Relaxed structures: MoSeTe

In MoSeTe, every Mo atom was replaced by Hf or W. Each began in the structure of MoSeTe, and the atoms and the lattice relaxed within its symmetry.

HfSeTe (P-6m2), relaxed in PBE+D3(BJ) (VASP):
{"group": "P-6m2", "cell": {"a": 3.715, "c": 13.255}, "sites": [["Hf", "1a", 0, 0, 0], ["Hf", "1d", "1/3", "2/3", 0.5], ["Se", "2g", 0, 0, 0.3752], ["Te", "2h", "1/3", "2/3", 0.1435]]}

HfSeTe (P-6m2), held on the lattice of MoSeTe, relaxed in PBE+D3(BJ) (VASP):
{"group": "P-6m2", "cell": {"a": 3.384, "c": 13.206}, "sites": [["Hf", "1a", 0, 0, 0], ["Hf", "1d", "1/3", "2/3", 0.5], ["Se", "2g", 0, 0, 0.3685], ["Te", "2h", "1/3", "2/3", 0.159]]}
